Monoclinic Mn4GaAlB4 from first principles

The starting structure is that of Mn2AlB2 (Cmmm), with 1/2 of the Al replaced by Ga in one ordered arrangement.

VASP relaxed the cell in PBE, with PBE PAW potentials (B, Al, Mn_pv, Ga_d), a 520 eV cutoff, Gaussian smearing of 0.1 eV. That geometry also served for r2SCAN (VASP). A copy was also relaxed with the machine-learned potential SevenNet-0.

Computing times, on virtual CPUs of a shared server
Method | k-points | One run
PBE (VASP) | 8×8×6 | 2.6 min on 6 CPUs
r2SCAN (VASP) | 8×8×6 | 2.8 min on 12 CPUs
SevenNet-0 | n/a | under 1 s on 1 CPU
One run is the wall time to compute the 10-atom cell from scratch, at fixed geometry with those k-points, plus any analysis of its bands, orbitals and charges, which differs between methods.

The density of states is a broadened average over interpolated bands, and can be 20% or more from the value at the Fermi level itself. The formation energy's elemental references include antiferromagnetic fcc Mn. Bulk Mn4GaAlB4 was computed with parallel spins. At its relaxed geometry under PBE, one antiparallel start ends within 15 meV per magnetic atom, so the true order is left open.

The crystal is monoclinic (C2/m). Its primitive cell in extended XYZ format, in Å:
10
Lattice="2.8948 -2.8365 0 2.8948 2.8365 0 -1.4475 0 5.5767" pbc="T T T"
B 4.345 0 3.285
B 2.898 0 2.318
B 1.444 0 3.258
B -0.003 0 2.291
Al 0 0 0
Mn 2.895 1.419 3.939
Mn 1.447 -1.419 1.638
Mn 2.895 -1.419 3.939
Mn 1.447 1.419 1.638
Ga 2.895 0 0

Formation energy (eV/atom): PBE gives −0.399, SevenNet-0 gives −0.450
Spin moment per atom (μB): PBE gives 0.17, r2SCAN gives 0.89
Volume per atom (Å³): PBE gives 9.16, SevenNet-0 gives 9.30
Bulk modulus (GPa): SevenNet-0 gives 209
Density of states at E_F (states/eV per atom): PBE gives 0.54, r2SCAN gives 0.62

It has no band gap in PBE, and the states at the Fermi level are mainly Mn d.

At 0 K, SevenNet-0 finds no imaginary vibration in a supercell of 80 atoms.